Relaxed structures: In3GaAlP5

Shear strain was applied to In3GaAlP5 between [100] and [010]. The strain is the decrease of the right angle between them, in hundredths of a radian. Indices refer to the conventional cell of the ordered crystal (Imm2). On the tetragonal axes of the simpler crystal in which Al and Ga aren't told apart, [010] is of the type <100> and [100] is of the type <100>. Only the atoms relaxed in the strained cells.

In3GaAlP5 (Imm2), +1.8% shear strain between [100] and [010], relaxed in r2SCAN (VASP):
{"group": "C2", "cell": {"a": 5.664, "b": 28.711, "c": 4.041, "beta": 134.48}, "sites": [["Al", "2a", 0, 0.9985, 0], ["Ga", "2a", 0, 0.8015, 0], ["In", "2a", 0, 0.203, 0], ["In", "2a", 0, 0.4001, 0], ["In", "2a", 0, 0.5969, 0], ["P", "2b", 0, 0.0431, 0.5], ["P", "2b", 0, 0.2565, 0.5], ["P", "2b", 0, 0.4538, 0.5], ["P", "2b", 0, 0.6499, 0.5], ["P", "2b", 0, 0.8467, 0.5]]}

In3GaAlP5 (Imm2), +1.8% shear strain between [100] and [010], relaxed in PBEsol (VASP):
{"group": "C2", "cell": {"a": 5.65, "b": 28.571, "c": 4.031, "beta": 134.48}, "sites": [["Al", "2a", 0, 0.9985, 0], ["Ga", "2a", 0, 0.8016, 0], ["In", "2a", 0, 0.203, 0], ["In", "2a", 0, 0.4, 0], ["In", "2a", 0, 0.597, 0], ["P", "2b", 0, 0.0433, 0.5], ["P", "2b", 0, 0.2565, 0.5], ["P", "2b", 0, 0.4536, 0.5], ["P", "2b", 0, 0.65, 0.5], ["P", "2b", 0, 0.8466, 0.5]]}

In3GaAlP5 (Imm2), +3.6% shear strain between [100] and [010], relaxed in r2SCAN (VASP):
{"group": "C2", "cell": {"a": 5.612, "b": 28.711, "c": 4.041, "beta": 133.97}, "sites": [["Al", "2a", 0, 0.9985, 0], ["Ga", "2a", 0, 0.8015, 0], ["In", "2a", 0, 0.203, 0], ["In", "2a", 0, 0.4001, 0], ["In", "2a", 0, 0.5968, 0], ["P", "2b", 0, 0.0431, 0.5], ["P", "2b", 0, 0.2565, 0.5], ["P", "2b", 0, 0.4538, 0.5], ["P", "2b", 0, 0.6499, 0.5], ["P", "2b", 0, 0.8467, 0.5]]}

In3GaAlP5 (Imm2), +3.6% shear strain between [100] and [010], relaxed in PBEsol (VASP):
{"group": "C2", "cell": {"a": 5.599, "b": 28.571, "c": 4.032, "beta": 133.97}, "sites": [["Al", "2a", 0, 0.9985, 0], ["Ga", "2a", 0, 0.8015, 0], ["In", "2a", 0, 0.203, 0], ["In", "2a", 0, 0.4, 0], ["In", "2a", 0, 0.597, 0], ["P", "2b", 0, 0.0433, 0.5], ["P", "2b", 0, 0.2565, 0.5], ["P", "2b", 0, 0.4536, 0.5], ["P", "2b", 0, 0.65, 0.5], ["P", "2b", 0, 0.8466, 0.5]]}

In3GaAlP5 (Imm2), +5.4% shear strain between [100] and [010], relaxed in r2SCAN (VASP):
{"group": "C2", "cell": {"a": 5.561, "b": 28.711, "c": 4.042, "beta": 133.45}, "sites": [["Al", "2a", 0, 0.9985, 0], ["Ga", "2a", 0, 0.8015, 0], ["In", "2a", 0, 0.203, 0], ["In", "2a", 0, 0.4001, 0], ["In", "2a", 0, 0.5969, 0], ["P", "2b", 0, 0.0432, 0.5], ["P", "2b", 0, 0.2565, 0.5], ["P", "2b", 0, 0.4538, 0.5], ["P", "2b", 0, 0.6499, 0.5], ["P", "2b", 0, 0.8467, 0.5]]}

In3GaAlP5 (Imm2), +5.4% shear strain between [100] and [010], relaxed in PBEsol (VASP):
{"group": "C2", "cell": {"a": 5.547, "b": 28.571, "c": 4.033, "beta": 133.45}, "sites": [["Al", "2a", 0, 0.9985, 0], ["Ga", "2a", 0, 0.8015, 0], ["In", "2a", 0, 0.203, 0], ["In", "2a", 0, 0.4, 0], ["In", "2a", 0, 0.597, 0], ["P", "2b", 0, 0.0433, 0.5], ["P", "2b", 0, 0.2565, 0.5], ["P", "2b", 0, 0.4536, 0.5], ["P", "2b", 0, 0.65, 0.5], ["P", "2b", 0, 0.8466, 0.5]]}
